Cubic Sr2Au6Pb from first principles

This crystal was built from Sr2Au6Sn (Fm-3m) by replacing Sn by Pb.

r2SCAN: meta-GGA DFT (VASP), gave the structure
PBEsol: plane-wave DFT (VASP), relaxed for itself
PET-MAD-S 1.6: machine-learned potential, relaxed for itself

Computing times, on virtual CPUs of a shared Intel Xeon server
Method | k-points | One run
r2SCAN (VASP) | 5×5×5 | not given
r2SCAN (GPAW) | 5×5×5 | 2.4 min on 6 CPUs
PBEsol (VASP) | 5×5×5 | not given
TPSS (VASP) | 5×5×5 | not given
MS1 (VASP) | 5×5×5 | not given
HSE06 (VASP) | 6×6×6 | not given
PET-MAD-S 1.6 | n/a | under 1 s on 1 CPU
One run is the wall time to compute the 9-atom cell from scratch, at fixed geometry with those k-points, plus any analysis of its bands, orbitals and charges, which differs between methods. HSE06 (VASP) takes its exact exchange from every second k-point along each axis.

A machine-learned potential finds that this structure, once disturbed, distorts and gains at least 41 meV per atom. The density of states is a broadened average over interpolated bands, and can be 20% or more from the value at the Fermi level itself.

data_Sr2Au6Pb
_symmetry_space_group_name_H-M 'Fm-3m'
_symmetry_Int_Tables_number 225
_cell_length_a 9.633
_cell_length_b 9.633
_cell_length_c 9.633
_cell_angle_alpha 90
_cell_angle_beta 90
_cell_angle_gamma 90
loop_
_atom_site_label
_atom_site_fract_x
_atom_site_fract_y
_atom_site_fract_z
Sr1 0.25 0.25 0.25
Pb1 0 0 0
Au1 0 0 0.29

At 0 K, PET-MAD-S 1.6 finds a vibration that is very soft or unstable.

Property | Method and value
Formation energy (eV/atom) | r2SCAN gives −0.496, PBEsol gives −0.395, PET-MAD-S 1.6 gives −0.495
Volume per atom (Å³) | r2SCAN gives 24.83, PBEsol gives 24.01, PET-MAD-S 1.6 gives 25.03
Bulk modulus (GPa) | PET-MAD-S 1.6 gives 61
Density of states at E_F (states/eV per atom) | r2SCAN gives 0.30, PBEsol gives 0.31

It has no band gap in r2SCAN, and the states at the Fermi level are mainly Au p and Au d. It has none in HSE06 either.